Relaxed structures: Tl6NI3

In Tl6NI3, every Tl atom was replaced by Na, K or In. Each began in the structure of Tl6NI3, and the atoms and the lattice relaxed within its symmetry.

K6NI3 (Fm-3m), held on the lattice of Tl6NI3, relaxed in PBEsol (VASP):
{"group": "Fm-3m", "cell": {"a": 11.618}, "sites": [["I", "4a", 0, 0, 0], ["I", "8c", 0.25, 0.25, 0.25], ["K", "24e", 0, 0, 0.2788], ["N", "4b", 0, 0, 0.5]]}
